Relaxed structures: SnSi10C

One point defect at a time was put into SnSi10C: Si-on-C antisite; Si-on-Sn antisite. The perfect cell has 72 atoms. Its lattice was held, and the atoms relaxed.

SnSi10C (Pm), relaxed in r2SCAN:
{"group": "Pm", "cell": {"a": 6.608, "b": 3.765, "c": 9.284, "beta": 90.11}, "sites": [["C", "1b", 0.1471, 0.5, 0.5904], ["Si", "1a", 0.0107, 0, 0.2668], ["Si", "1a", 0.0298, 0, 0.5226], ["Si", "1a", 0.3207, 0, 0.8952], ["Si", "1a", 0.3231, 0, 0.1481], ["Si", "1a", 0.6667, 0, 0.8463], ["Si", "1a", 0.69, 0, 0.599], ["Si", "1b", 0.1597, 0.5, 0.7977], ["Si", "1b", 0.496, 0.5, 0.2296], ["Si", "1b", 0.8435, 0.5, 0.1766], ["Si", "1b", 0.8455, 0.5, 0.9219], ["Sn", "1b", 0.4672, 0.5, 0.5057]]}

SnSi10C (Pm), relaxed in PBEsol:
{"group": "Pm", "cell": {"a": 6.609, "b": 3.732, "c": 9.256, "beta": 90.0}, "sites": [["C", "1b", 0.1462, 0.5, 0.5889], ["Si", "1a", 0.0114, 0, 0.2688], ["Si", "1a", 0.0329, 0, 0.524], ["Si", "1a", 0.319, 0, 0.8946], ["Si", "1a", 0.3213, 0, 0.1474], ["Si", "1a", 0.6651, 0, 0.8479], ["Si", "1a", 0.6921, 0, 0.5999], ["Si", "1b", 0.1584, 0.5, 0.796], ["Si", "1b", 0.497, 0.5, 0.2283], ["Si", "1b", 0.8444, 0.5, 0.1771], ["Si", "1b", 0.8468, 0.5, 0.9224], ["Sn", "1b", 0.4655, 0.5, 0.5047]]}

A neutral Si-on-C antisite in SnSi10C (Pm), 72-atom cell, relaxed in r2SCAN:
72
Lattice="-6.6164 0 -9.2902 6.5988 0 -9.2775 6.6076 -11.2939 0.0064" pbc="T T T"
Si 4.442 -7.493 -17.153
Si 1.019 -1.878 -16.932
Si 3.307 -5.619 -16.414
Si -0.086 -0.006 -16.081
Sn 3.478 -9.412 -13.879
Sn 3.534 -5.617 -13.866
Sn 3.51 -1.886 -13.869
Si 6.374 -7.493 -13.7
Si -0.205 -3.695 -13.718
Si -0.233 -0.036 -13.706
C 5.599 -9.412 -13.076
C 5.631 -5.632 -13.086
C -0.976 -1.898 -13.092
Si 2.071 -7.476 -13.016
Si 2.039 -3.76 -13.018
Si 1.989 -0.038 -12.989
Si 5.53 -9.412 -11.153
Si -1.055 -5.613 -11.164
Si 5.543 -5.646 -11.161
Si -1.065 -1.883 -11.167
Si 5.552 -1.917 -11.158
Si 8.79 -11.286 -10.689
Si 2.181 -7.525 -10.714
Si 8.79 -7.537 -10.689
Si 2.201 -3.772 -10.731
Si -4.426 -0.004 -10.721
Si 4.471 -7.527 -10.255
Si -2.13 -3.752 -10.251
Si -2.136 -0.002 -10.261
Si 4.477 -3.777 -10.244
Si 4.458 -0.062 -10.201
Si 7.6 -9.412 -9.974
Si 1.016 -5.64 -10.009
Si 7.629 -5.629 -10.034
Si 1.022 -1.9 -10.041
Si 1.041 -9.412 -9.948
Si 4.467 -7.522 -7.905
Si -2.138 -3.759 -7.908
Si 4.47 -3.77 -7.902
Si -2.141 -0.007 -7.911
Si 4.451 -0.036 -7.87
Si 7.65 -5.605 -7.693
Si 1.042 -1.924 -7.699
Si 1.026 -9.412 -7.625
Si 7.63 -9.412 -7.597
Si 1.028 -5.651 -7.648
Si 3.308 -9.412 -7.186
Si 9.935 -9.412 -7.152
Si -3.286 -1.881 -7.154
Si 3.322 -5.648 -7.148
Si 3.315 -1.91 -7.131
Si -0.048 -0.069 -6.852
Si -0.077 -7.523 -6.797
Si 6.56 -7.461 -6.845
Si -0.073 -3.776 -6.811
Si 6.535 -3.753 -6.805
Sn 3.281 -9.412 -4.661
Sn 3.519 -5.643 -4.585
Sn 3.542 -1.912 -4.582
Si 6.503 -7.177 -4.507
Si -0.105 -0.352 -4.514
Si -0.196 -3.834 -4.434
Si 5.677 -9.412 -3.854
C 5.649 -5.5 -3.805
C -0.959 -2.029 -3.812
Si 1.998 -7.491 -3.705
Si 2.048 -3.769 -3.734
Si 2.08 -0.053 -3.732
Si 5.53 -9.412 -1.572
Si 2.21 -3.758 -1.447
Si 4.467 -7.467 -0.917
Si 1.025 -1.889 -0.725

A neutral Si-on-C antisite in SnSi10C (Pm), 72-atom cell, relaxed in PBEsol:
72
Lattice="-6.6091 0 -9.2565 6.6086 0 -9.256 6.6088 -11.1945 0.0002" pbc="T T T"
Si 4.472 -7.425 -17.116
Si 1.029 -1.859 -16.877
Si 3.316 -5.568 -16.383
Si -0.076 -0.003 -16.015
Sn 3.502 -9.329 -13.856
Sn 3.56 -5.568 -13.842
Sn 3.538 -1.868 -13.837
Si 6.369 -7.442 -13.652
Si -0.206 -3.644 -13.668
Si -0.239 -0.021 -13.653
C 5.618 -9.329 -13.055
C 5.647 -5.599 -13.065
C -0.962 -1.864 -13.065
Si 2.072 -7.406 -12.97
Si 2.04 -3.727 -12.973
Si 1.988 -0.038 -12.937
Si 5.548 -9.329 -11.139
Si -1.038 -5.555 -11.144
Si 5.56 -5.603 -11.149
Si -1.049 -1.86 -11.149
Si 5.571 -1.908 -11.144
Si 2.196 -7.46 -10.67
Si 2.22 -3.743 -10.687
Si -4.413 -0.003 -10.67
Si 8.808 -11.183 -10.646
Si 8.808 -7.474 -10.646
Si 4.487 -7.463 -10.233
Si 4.496 -3.75 -10.221
Si -2.112 -3.713 -10.222
Si 4.477 -0.069 -10.186
Si -2.122 0 -10.233
Si 1.013 -5.591 -9.974
Si 7.631 -5.578 -10.015
Si 1.022 -1.885 -10.015
Si 1.041 -9.329 -9.912
Si 7.595 -9.329 -9.939
Si 4.484 -7.456 -7.889
Si -2.12 -3.723 -7.887
Si 4.489 -3.74 -7.886
Si -2.125 -0.007 -7.889
Si 4.472 -0.038 -7.86
Si 7.654 -5.552 -7.681
Si 1.046 -1.911 -7.681
Si 1.031 -9.329 -7.596
Si 7.633 -9.329 -7.568
Si 1.03 -5.604 -7.62
Si 3.311 -9.329 -7.177
Si 9.94 -9.329 -7.159
Si 3.322 -5.599 -7.137
Si -3.287 -1.864 -7.137
Si 3.316 -1.895 -7.127
Si -0.075 -7.46 -6.758
Si 6.563 -7.39 -6.818
Si -0.07 -3.744 -6.775
Si 6.539 -3.719 -6.775
Si -0.046 -0.073 -6.818
Sn 3.306 -9.329 -4.654
Sn 3.538 -5.595 -4.581
Sn 3.56 -1.895 -4.586
Si 6.5 -7.086 -4.494
Si -0.109 -0.377 -4.494
Si -0.206 -3.819 -4.412
Si 5.71 -9.329 -3.865
C 5.653 -5.426 -3.806
C -0.956 -2.037 -3.806
Si 1.988 -7.425 -3.681
Si 2.04 -3.736 -3.717
Si 2.072 -0.057 -3.714
Si 5.538 -9.329 -1.588
Si 2.221 -3.72 -1.431
Si 4.478 -7.394 -0.93
Si 1.013 -1.872 -0.718

A neutral Si-on-Sn antisite in SnSi10C (Pm), 72-atom cell, relaxed in r2SCAN:
72
Lattice="-6.6164 0 -9.2902 6.5988 0 -9.2775 6.6076 -11.2939 0.0064" pbc="T T T"
Si 4.46 -7.531 -17.187
Si 1.019 -1.877 -16.926
Si 3.321 -5.648 -16.433
Si 6.525 -11.284 -16.084
Sn 3.504 -9.412 -13.867
Sn 3.512 -5.659 -13.866
Sn 3.496 -1.858 -13.869
Si 6.442 -11.249 -13.71
Si 6.442 -7.574 -13.71
Si -0.205 -3.759 -13.718
Si 8.755 -11.143 -13.065
C 5.633 -9.412 -13.076
C 5.643 -5.688 -13.071
C -0.964 -1.841 -13.078
Si 1.997 -7.537 -13.011
Si 2.042 -3.754 -13.007
Si -1.07 -5.64 -11.167
Si -1.066 -1.863 -11.15
Si 5.538 -1.889 -11.16
Si 5.542 -9.412 -11.146
Si 5.542 -5.666 -11.144
Si 2.183 -11.291 -10.717
Si 8.808 -11.275 -10.747
Si 2.183 -7.533 -10.717
Si 8.808 -7.548 -10.747
Si 2.191 -3.768 -10.711
Si -2.129 -3.757 -10.262
Si 4.479 -3.773 -10.256
Si 4.463 -11.276 -10.225
Si 4.463 -7.547 -10.225
Si 4.473 -0.007 -10.25
Si 1.001 -9.412 -10.014
Si 7.625 -9.412 -9.998
Si 7.631 -5.661 -10.026
Si 1.007 -5.648 -10.008
Si 1.024 -1.869 -10.033
Si 4.443 -11.266 -7.864
Si 11.077 -11.292 -7.897
Si 4.443 -7.557 -7.864
Si -2.139 -3.763 -7.915
Si 4.469 -3.766 -7.908
Si 7.645 -5.651 -7.654
Si 1.038 -1.878 -7.661
Si 1.061 -9.412 -7.617
Si 7.632 -9.412 -7.628
Si 1.028 -5.652 -7.642
Si -3.282 -1.884 -7.155
Si 9.93 -9.412 -7.142
Si 3.326 -5.645 -7.149
Si 3.33 -1.882 -7.149
Si 3.339 -9.412 -6.937
Si -0.074 -7.539 -6.807
Si 6.528 -7.519 -6.808
Si -0.071 -3.763 -6.816
Si 6.537 -3.766 -6.81
Si -0.079 -0.01 -6.814
Sn 3.505 -5.671 -4.585
Sn 3.521 -1.87 -4.582
Si 3.573 -9.412 -4.532
Si 6.35 -7.495 -4.44
Si -0.197 -3.771 -4.434
Si -0.258 -0.035 -4.446
C 5.432 -9.412 -3.842
Si 2.157 -7.68 -3.788
C 5.623 -5.625 -3.802
C -0.985 -1.904 -3.809
Si 8.614 -11.286 -3.721
Si 2.051 -3.775 -3.723
Si 5.501 -9.412 -1.892
Si 2.2 -3.761 -1.427
Si 4.482 -7.523 -0.966
Si 1.016 -1.881 -0.724

A neutral Si-on-Sn antisite in SnSi10C (Pm), 72-atom cell, relaxed in PBEsol (doubtful: the result may have an error that comes from the set-up or the analysis):
72
Lattice="-6.6091 0 -9.2565 6.6086 0 -9.256 6.6088 -11.1945 0.0002" pbc="T T T"
Si 4.487 -7.465 -17.148
Si 1.031 -1.86 -16.872
Si 3.334 -5.598 -16.396
Si 6.536 -11.183 -16.029
Sn 3.532 -9.329 -13.838
Sn 3.538 -5.613 -13.834
Sn 3.516 -1.845 -13.837
Si 6.444 -11.152 -13.666
Si 6.444 -7.506 -13.666
Si -0.21 -3.721 -13.666
C 5.652 -9.329 -13.053
Si 8.761 -11.038 -13.034
Si 1.995 -7.474 -12.971
C 5.666 -5.641 -13.048
Si 2.044 -3.726 -12.961
C -0.943 -1.822 -13.048
Si 5.562 -9.329 -11.131
Si -1.053 -5.59 -11.148
Si 5.561 -5.618 -11.127
Si 5.555 -1.873 -11.148
Si -1.048 -1.845 -11.128
Si 2.2 -11.191 -10.678
Si 8.826 -11.176 -10.717
Si 2.2 -7.467 -10.678
Si 8.826 -7.481 -10.717
Si 2.209 -3.738 -10.666
Si 4.481 -11.176 -10.204
Si 4.481 -7.481 -10.204
Si -2.111 -3.723 -10.235
Si 4.498 -3.74 -10.235
Si 4.49 -0.007 -10.231
Si 1.002 -9.329 -9.98
Si 7.628 -9.329 -9.969
Si 1.006 -5.601 -9.975
Si 7.635 -5.611 -9.998
Si 1.026 -1.852 -9.998
Si 4.458 -11.164 -7.85
Si 11.096 -11.193 -7.892
Si 4.458 -7.494 -7.85
Si -2.121 -3.729 -7.895
Si 4.488 -3.734 -7.895
Si 1.069 -9.329 -7.591
Si 7.635 -9.329 -7.607
Si 1.031 -5.603 -7.616
Si 7.651 -5.601 -7.632
Si 1.042 -1.862 -7.633
Si 9.933 -9.329 -7.141
Si 3.328 -5.595 -7.14
Si -3.281 -1.868 -7.14
Si 3.334 -1.865 -7.139
Si 3.343 -9.329 -6.918
Si -0.073 -7.475 -6.773
Si 6.529 -7.452 -6.779
Si -0.068 -3.731 -6.779
Si 6.54 -3.732 -6.779
Si -0.079 -0.011 -6.779
Sn 3.516 -5.618 -4.58
Sn 3.539 -1.85 -4.578
Si 3.594 -9.329 -4.526
Si 6.333 -7.436 -4.422
Si -0.21 -3.742 -4.41
Si -0.276 -0.027 -4.422
C 5.446 -9.329 -3.849
Si 2.153 -7.619 -3.778
C 5.629 -5.572 -3.809
C -0.98 -1.891 -3.809
Si 8.604 -11.183 -3.714
Si 2.044 -3.737 -3.705
Si 5.513 -9.329 -1.907
Si 2.21 -3.725 -1.41
Si 4.491 -7.456 -0.975
Si 1.006 -1.862 -0.719
